Computed properties of ScCoBC (P4mm)

The starting structure is that of ScCoC2 (P4/nmm), with half of the C replaced by B in one ordered arrangement.

Structure relaxed by PBEsol in the program VASP. Relaxed separately: the machine-learned potential MACE-MPA-0.

Computing times, on virtual CPUs of a shared Intel Xeon (Granite Rapids) server
Method | k-points | One run
PBEsol (VASP) | 10×10×5 | not given
r2SCAN (our DFT code) | 10×10×5 | 43 s on 1 CPU
MACE-MPA-0 | n/a | under 1 s on 1 CPU
One run is the wall time to compute the 8-atom cell from scratch, at fixed geometry with those k-points, plus any analysis of its bands, orbitals and charges, which differs between methods.

A machine-learned potential finds that this structure, once disturbed, distorts and gains at least 42 meV per atom. The density of states is a broadened average over interpolated bands, and can be 20% or more from the value at the Fermi level itself. The properties listed below are for a state with no moment on Co. The formation energy's elemental references include diamond-cubic C.

The crystal is tetragonal (P4mm). Its primitive cell in POSCAR format:
ScCoBC
1.0
3.3864 0 0
0 3.3864 0
0 0 7.2956
B C Sc Co
2 2 2 2
Direct
0.5 0.5 0.3583
0.5 0.5 0.135
0 0 0.8494
0 0 0.6556
0.5 0.5 0.6724
0 0 0.3469
0.5 0 0.9912
0 0.5 0.9912

Property | PBEsol | MACE-MPA-0
Formation energy (eV/atom) | −0.313 | −0.369
Volume per atom (Å³) | 10.46 | 10.65
Bulk modulus (GPa) | n/a | 173
Density of states at E_F (states/eV per atom) | 0.58 | n/a

It has no band gap in PBEsol.

At 0 K, MACE-MPA-0 finds no imaginary vibration in a supercell of 32 atoms.